Relaxed structures: LiAlNb2O6

In LiAlNb2O6 at 8 GPa, every Al atom was replaced by Fe or Ga. Each began in the structure of LiAlNb2O6, and the atoms and the lattice relaxed at 8 GPa within its symmetry.

LiFeNb2O6 (Pmm2), at 8 GPa, spin-polarized, relaxed in r2SCAN (VASP):
{"group": "Pmm2", "cell": {"a": 3.535, "b": 7.76, "c": 3.97}, "sites": [["Fe", "1b", 0, 0.5, 0.1432], ["Li", "1a", 0, 0, 0.2287], ["Nb", "2h", 0.5, 0.2491, 0.6836], ["O", "1c", 0.5, 0, 0.6244], ["O", "1d", 0.5, 0.5, 0.907], ["O", "2g", 0, 0.3182, 0.5397], ["O", "2h", 0.5, 0.1915, 0.1349]]}

LiFeNb2O6 (Pmm2), at 8 GPa, spin-polarized, relaxed in PBEsol (VASP):
{"group": "Pmm2", "cell": {"a": 3.502, "b": 7.727, "c": 3.918}, "sites": [["Fe", "1b", 0, 0.5, 0.1479], ["Li", "1a", 0, 0, 0.2219], ["Nb", "2h", 0.5, 0.2507, 0.6826], ["O", "1c", 0.5, 0, 0.6334], ["O", "1d", 0.5, 0.5, 0.9059], ["O", "2g", 0, 0.3222, 0.53], ["O", "2h", 0.5, 0.1915, 0.1426]]}

LiGaNb2O6 (Pmm2), at 8 GPa, relaxed in r2SCAN (VASP):
{"group": "Pmm2", "cell": {"a": 2.986, "b": 9.319, "c": 3.968}, "sites": [["Ga", "1b", 0, 0.5, 0.239], ["Li", "1a", 0, 0, 0.1963], ["Nb", "2h", 0.5, 0.206, 0.6552], ["O", "1c", 0.5, 0, 0.5833], ["O", "1d", 0.5, 0.5, 0.9946], ["O", "2g", 0, 0.3437, 0.538], ["O", "2h", 0.5, 0.1758, 0.11]]}

LiGaNb2O6 (Pmm2), at 8 GPa, relaxed in PBEsol (VASP):
{"group": "Pmm2", "cell": {"a": 3.001, "b": 9.158, "c": 3.953}, "sites": [["Ga", "1b", 0, 0.5, 0.225], ["Li", "1a", 0, 0, 0.1984], ["Nb", "2h", 0.5, 0.2089, 0.6587], ["O", "1c", 0.5, 0, 0.5919], ["O", "1d", 0.5, 0.5, 0.9815], ["O", "2g", 0, 0.3449, 0.5363], ["O", "2h", 0.5, 0.1788, 0.1164]]}
